Computed properties of TiMoGeSi3 (C2)

The starting structure is that of TiSi2 (Fddd), with 1/2 of the Ti replaced by Mo and 1/4 of the Si replaced by Ge in one ordered arrangement.

VASP relaxed the cell in PBEsol, with PBE PAW potentials (Si, Ti_sv, Ge_d, Mo_sv), a 500 eV cutoff, Gaussian smearing of 0.1 eV. A copy was also relaxed with the machine-learned potential PET-OMat-S.

Computing times, on virtual CPUs of a shared server
Method | k-points | One run
PBEsol (VASP) | 10×10×9 | 5.4 min on 2 CPUs
PET-OMat-S | n/a | under 1 s on 1 CPU
One run is the wall time to compute the 6-atom cell from scratch, at fixed geometry with those k-points, plus any analysis of its bands, orbitals and charges, which differs between methods.

The density of states is a broadened average over interpolated bands, and can be 20% or more from the value at the Fermi level itself.

Property | Method and value
Formation energy (eV/atom) | PBEsol gives −0.529, PET-OMat-S gives −0.444
Volume per atom (Å³) | PBEsol gives 13.93, PET-OMat-S gives 14.28
Bulk modulus (GPa) | PET-OMat-S gives 164
Density of states at E_F (states/eV per atom) | PBEsol gives 0.42

It has no band gap in PBEsol, and the states at the Fermi level are mainly Ti d and Mo d.

At 0 K, PET-OMat-S finds no imaginary vibration in a supercell of 48 atoms.

data_TiMoGeSi3
_symmetry_space_group_name_H-M 'C2'
_symmetry_Int_Tables_number 5
_cell_length_a 4.709
_cell_length_b 8.289
_cell_length_c 4.882
_cell_angle_alpha 90
_cell_angle_beta 118.68
_cell_angle_gamma 90
loop_
_atom_site_label
_atom_site_fract_x
_atom_site_fract_y
_atom_site_fract_z
Si1 0 0.84 0
Si2 0 0.9028 0.5
Si3 0 0.594 0.5
Ti1 0 0.2519 0.5
Ge1 0 0.1625 0
Mo1 0 0.4988 0